Computed properties of LaYIr2As2 (Imm2)

LaYIr2As2 was derived from LaIrAs (I41md) by making a 1 + 1 superlattice of La and Y (001) planes.

r2SCAN: meta-GGA DFT (VASP), gave the structure
PBEsol: plane-wave DFT (VASP), relaxed for itself
PET-MAD-S 1.6: machine-learned potential, relaxed for itself
MS0: meta-GGA DFT (VASP), relaxed for itself

Computing times, on virtual CPUs of a shared Intel Xeon server
Method | k-points | One run
r2SCAN (VASP) | 9×9×9 | not given
r2SCAN (GPAW) | 9×9×9 | 16 min on 8 CPUs
PBEsol (VASP) | 9×9×9 | not given
SCAN (VASP) | 9×9×9 | not given
MS0 (VASP) | 9×9×9 | not given
PET-MAD-S 1.6 | n/a | under 1 s on 1 CPU
One run is the wall time to compute the 6-atom cell from scratch, at fixed geometry with those k-points, plus any analysis of its bands, orbitals and charges, which differs between methods.

MS0 is the first meta-GGA “made simple”. The density of states is a broadened average over interpolated bands, and can be 20% or more from the value at the Fermi level itself.

The crystal is orthorhombic (Imm2). Its primitive cell in extended XYZ format, in Å:
6
Lattice="4.1306 0 0 0 4.0935 0 2.0653 2.0467 7.5119" pbc="T T T"
As 4.131 4.093 6.356
As 2.065 4.093 2.546
Y 4.131 4.093 0.007
La 4.131 2.047 3.786
Ir 2.065 2.047 1.239
Ir 2.065 4.093 5.044

Formation energy (eV/atom): r2SCAN gives −1.154, PBEsol gives −0.984, PET-MAD-S 1.6 gives −1.111, MS0 gives −1.019
Volume per atom (Å³): r2SCAN gives 21.17, PBEsol gives 20.67, PET-MAD-S 1.6 gives 21.18, MS0 gives 20.91
Bulk modulus (GPa): PET-MAD-S 1.6 gives 126
Density of states within 0.4 eV of E_F (states/eV per atom): r2SCAN gives 0.53, PBEsol gives 0.56, MS0 gives 0.58

It has no band gap in r2SCAN.

At 0 K, PET-MAD-S 1.6 finds no imaginary vibration in a supercell of 24 atoms.